Relaxed structures: BaSnO3

A uniaxial stress strained BaSnO3 along [110]. Positive strain is tensile. The atoms and the rest of the lattice relaxed, so that the only stress is the imposed one.

BaSnO3 (Pm-3m), -1.5% uniaxial strain along [110], relaxed in PBEsol (GPAW):
{"group": "Cmmm", "cell": {"a": 5.744, "b": 5.853, "c": 4.138}, "sites": [["Ba", "2c", 0, 0.5, 0.5], ["O", "2d", 0, 0, 0.5], ["O", "4e", 0.25, 0.25, 0], ["Sn", "2a", 0, 0, 0]]}

BaSnO3 (Pm-3m), -0.75% uniaxial strain along [110], relaxed in PBEsol (GPAW):
{"group": "Cmmm", "cell": {"a": 5.787, "b": 5.842, "c": 4.13}, "sites": [["Ba", "2c", 0, 0.5, 0.5], ["O", "2d", 0, 0, 0.5], ["O", "4e", 0.25, 0.25, 0], ["Sn", "2a", 0, 0, 0]]}

BaSnO3 (Pm-3m), +0.75% uniaxial strain along [110], relaxed in PBEsol (GPAW):
{"group": "Cmmm", "cell": {"a": 5.821, "b": 5.875, "c": 4.116}, "sites": [["Ba", "2c", 0, 0.5, 0.5], ["O", "2d", 0, 0, 0.5], ["O", "4e", 0.25, 0.25, 0], ["Sn", "2a", 0, 0, 0]]}

BaSnO3 (Pm-3m), +1.5% uniaxial strain along [110], relaxed in PBEsol (GPAW):
{"group": "Cmmm", "cell": {"a": 5.811, "b": 5.919, "c": 4.109}, "sites": [["Ba", "2c", 0, 0.5, 0.5], ["O", "2d", 0, 0, 0.5], ["O", "4e", 0.25, 0.25, 0], ["Sn", "2a", 0, 0, 0]]}

BaSnO3 (Pm-3m), +1.5% uniaxial strain along [110], other dimensions held, relaxed in PBEsol (GPAW):
{"group": "Cmmm", "cell": {"a": 5.831, "b": 5.919, "c": 4.123}, "sites": [["Ba", "2c", 0, 0.5, 0.5], ["O", "2d", 0, 0, 0.5], ["O", "4e", 0.25, 0.25, 0], ["Sn", "2a", 0, 0, 0]]}
